Relaxed structures: Na2AcYS4

In Na2AcYS4, a fraction x of the S atoms was replaced by Te. Every composition used one cell of 8 atoms with 4 of these sites, and the atoms and the lattice relaxed.

Na2AcYS4 (P2/m), relaxed in MS0 (VASP):
{"group": "P2/m", "cell": {"a": 7.059, "b": 4.158, "c": 7.232, "beta": 109.78}, "sites": [["Ac", "1g", 0.5, 0, 0.5], ["Na", "1a", 0, 0, 0], ["Na", "1f", 0, 0.5, 0.5], ["S", "2m", 0.2687, 0, 0.7714], ["S", "2n", 0.2615, 0.5, 0.2359], ["Y", "1e", 0.5, 0.5, 0]]}

Na2AcYS4 (P2/m), relaxed in r2SCAN+D3(BJ) (our DFT code):
{"group": "P2/m", "cell": {"a": 6.994, "b": 4.144, "c": 7.211, "beta": 110.07}, "sites": [["Ac", "1g", 0.5, 0, 0.5], ["Na", "1a", 0, 0, 0], ["Na", "1f", 0, 0.5, 0.5], ["S", "2m", 0.2663, 0, 0.7713], ["S", "2n", 0.2583, 0.5, 0.2329], ["Y", "1e", 0.5, 0.5, 0]]}

Na2AcYTeS3 (Pm), relaxed in PBEsol (our DFT code):
{"group": "Pm", "cell": {"a": 7.185, "b": 4.228, "c": 7.473, "beta": 112.28}, "sites": [["Ac", "1a", 0.537, 0, 0.5169], ["Na", "1a", 0.9985, 0, 0.0261], ["Na", "1b", 0.0055, 0.5, 0.4308], ["S", "1a", 0.7217, 0, 0.2244], ["S", "1b", 0.2918, 0.5, 0.2527], ["S", "1b", 0.7277, 0.5, 0.7953], ["Te", "1a", 0.2186, 0, 0.743], ["Y", "1b", 0.4991, 0.5, 0.0108]]}

Na2AcYTe2S2 (P2/m), unstable to distortion according to a learned potential, relaxed in PBEsol (our DFT code):
{"group": "P2/m", "cell": {"a": 7.527, "b": 4.31, "c": 7.619, "beta": 106.17}, "sites": [["Ac", "1g", 0.5, 0, 0.5], ["Na", "1a", 0, 0, 0], ["Na", "1e", 0.5, 0.5, 0], ["S", "2m", 0.2089, 0, 0.6886], ["Te", "2n", 0.2376, 0.5, 0.2323], ["Y", "1f", 0, 0.5, 0.5]]}

Na2AcYTe2S2 (P2/m), unstable to distortion according to a learned potential, relaxed in MS0 (VASP):
{"group": "P2/m", "cell": {"a": 7.59, "b": 4.346, "c": 7.669, "beta": 106.48}, "sites": [["Ac", "1g", 0.5, 0, 0.5], ["Na", "1a", 0, 0, 0], ["Na", "1e", 0.5, 0.5, 0], ["S", "2m", 0.2113, 0, 0.6897], ["Te", "2n", 0.2396, 0.5, 0.2315], ["Y", "1f", 0, 0.5, 0.5]]}

Na2AcYTe2S2 (P2/m), unstable to distortion according to a learned potential, relaxed in r2SCAN+D3(BJ) (our DFT code):
{"group": "P2/m", "cell": {"a": 7.572, "b": 4.338, "c": 7.591, "beta": 106.32}, "sites": [["Ac", "1g", 0.5, 0, 0.5], ["Na", "1a", 0, 0, 0], ["Na", "1e", 0.5, 0.5, 0], ["S", "2m", 0.2103, 0, 0.6934], ["Te", "2n", 0.2375, 0.5, 0.2297], ["Y", "1f", 0, 0.5, 0.5]]}

Na2AcYTe3S (Pm), relaxed in PBEsol (our DFT code):
{"group": "Pm", "cell": {"a": 7.694, "b": 4.434, "c": 7.716, "beta": 106.86}, "sites": [["Ac", "1a", 0.4884, 0, 0.5134], ["Na", "1a", 0.0188, 0, 0.9834], ["Na", "1b", 0.5173, 0.5, 0.0245], ["S", "1a", 0.1976, 0, 0.6881], ["Te", "1a", 0.7727, 0, 0.2686], ["Te", "1b", 0.2377, 0.5, 0.2468], ["Te", "1b", 0.7599, 0.5, 0.7613], ["Y", "1b", 0.0077, 0.5, 0.5138]]}

Na2AcYTe4 (P2/m), relaxed in PBEsol (our DFT code):
{"group": "P2/m", "cell": {"a": 7.879, "b": 4.538, "c": 7.879, "beta": 109.43}, "sites": [["Ac", "1g", 0.5, 0, 0.5], ["Na", "1a", 0, 0, 0], ["Na", "1f", 0, 0.5, 0.5], ["Te", "2m", 0.2635, 0, 0.7704], ["Te", "2n", 0.2536, 0.5, 0.2333], ["Y", "1e", 0.5, 0.5, 0]]}

Na2AcYTe4 (P2/m), relaxed in MS0 (VASP):
{"group": "P2/m", "cell": {"a": 7.955, "b": 4.602, "c": 7.958, "beta": 109.68}, "sites": [["Ac", "1g", 0.5, 0, 0.5], ["Na", "1a", 0, 0, 0], ["Na", "1e", 0.5, 0.5, 0], ["Te", "2m", 0.2315, 0, 0.7369], ["Te", "2n", 0.2351, 0.5, 0.2549], ["Y", "1f", 0, 0.5, 0.5]]}
